Monoclinic BaZnOSe from first principles

This crystal was modelled from BaHgOS (Pm; itself made from BaCdO2 by substitution) by replacing S by Se, then replacing Hg by Zn.

Method
Structure relaxed by PBE in a DFT program. Also run on that structure: the hybrid HSE06 and r2SCAN. Relaxed separately: the machine-learned potential SevenNet-l3i5.

Computing times, on virtual CPUs of a shared Intel Xeon (Granite Rapids) server
Method | k-points | One run
PBE | 4×7×2 | 95 s on 1 CPU
r2SCAN | 4×7×2 | 2.2 min on 1 CPU
HSE06 | 2×4×1 | 5 min on 2 CPUs
SevenNet-l3i5 | n/a | 1 s on 1 CPU
One run is the wall time to compute the 16-atom cell from scratch, at fixed geometry with those k-points, plus any analysis of its bands, orbitals and charges, which differs between methods.

Structure
The crystal is monoclinic (Pm). Its primitive cell in extended XYZ format, in Å:
16
Lattice="7.2205 0 0.1699 0 3.8425 0 0.3645 0 13.3639" pbc="T T T"
O 4.762 1.921 0.238
O 3.861 0 2.941
O 0.349 1.921 9.83
O 7.288 0 3.818
Se 5.965 0 7.143
Se 2.261 1.921 5.997
Se 2.103 0 13.237
Se 4.125 1.921 10.143
Ba 6.441 0 11.571
Ba 1.705 1.921 2.73
Ba 1.952 0 8.746
Ba 5.252 1.921 4.215
Zn 3.439 1.921 12.459
Zn 6.157 1.921 8.641
Zn 4.239 0 1.093
Zn 0.779 0 5.469

Properties
Band gap (eV): PBE gives 0.97, HSE06 gives 1.93, r2SCAN gives 1.34
Formation energy (eV/atom): PBE gives −1.655, SevenNet-l3i5 gives −1.642
Volume per atom (Å³): PBE gives 23.16, SevenNet-l3i5 gives 23.30
Bulk modulus (GPa): SevenNet-l3i5 gives 43
Harmonic-mean electron mass (m_e): PBE gives 0.372, r2SCAN gives 0.429
Harmonic-mean hole mass (m_e): PBE gives 0.63, r2SCAN gives 0.66

In PBE the gap is nearly direct; the valence edge is mainly Se p.

Stability
At 0 K, SevenNet-l3i5 finds no imaginary vibration in a supercell of 32 atoms.